Orthorhombic La5P4As from first principles

The starting structure is a calculated one from the Alexandria database (agm006102592).

How was it computed?
Structure relaxed by r2SCAN in our DFT code. Also run on that structure: the hybrid HISS+SOC (our DFT code). Relaxed separately: PBEsol (our DFT code) and the machine-learned potential SevenNet-l3i5.

Computing times, on virtual CPUs of a shared AMD EPYC server
Method | k-points | One run
r2SCAN (our DFT code) | 7×7×7 | 2.7 min on 1 CPU
r2SCAN (VASP) | 7×7×7 | not given
PBEsol (our DFT code) | 7×7×7 | 70 s on 1 CPU
r2SCAN+SOC (our DFT code) | 7×7×7 | 3.5 min on 2 CPUs
HSE06 (our DFT code) | 7×7×7 | 98 s on 12 CPUs
HISS+SOC (our DFT code) | 4×4×4 | 4 min on 8 CPUs
SevenNet-l3i5 | n/a | under 1 s on 1 CPU
One run is the wall time to compute the 10-atom cell from scratch, at fixed geometry with those k-points, plus any analysis of its bands, orbitals and charges, which differs between methods.

The formation energy's elemental references include orthorhombic P. HISS is a doubly range-separated hybrid on PBE, with exact exchange only at middle range. The density of states is a broadened average over interpolated bands, and can be 20% or more from the value at the Fermi level itself.

What does the calculation predict?
Property | Method and value
Band gap (eV) | r2SCAN gives 0.09, PBEsol gives 0.00, HISS+SOC gives 0.22
Formation energy (eV/atom) | r2SCAN gives −1.829, PBEsol gives −1.555, SevenNet-l3i5 gives −1.607
Volume per atom (Å³) | r2SCAN gives 28.34, PBEsol gives 27.06, SevenNet-l3i5 gives 28.02
Bulk modulus (GPa) | PBEsol gives 76, SevenNet-l3i5 gives 72
Density of states at E_F (states/eV per atom) | PBEsol gives 0.12
Shear modulus (GPa) | PBEsol gives 45, SevenNet-l3i5 gives 37
Debye temperature from elasticity (K) | PBEsol gives 316, SevenNet-l3i5 gives 288
Highest phonon at Γ (cm⁻¹) | PBEsol gives 264, SevenNet-l3i5 gives 243

What is known of its stability?
At 0 K, PBEsol finds no imaginary vibration at the zone centre.

Where are the atoms?
data_La5P4As
_symmetry_space_group_name_H-M 'Immm'
_symmetry_Int_Tables_number 71
_cell_length_a 4.312
_cell_length_b 6.098
_cell_length_c 21.556
_cell_angle_alpha 90
_cell_angle_beta 90
_cell_angle_gamma 90
loop_
_atom_site_label
_atom_site_fract_x
_atom_site_fract_y
_atom_site_fract_z
P1 0.5 0 0.1004
P2 0 0.5 0.2008
As1 0 0.5 0
La1 0 0 0
La2 0 0 0.1997
La3 0 0 0.3977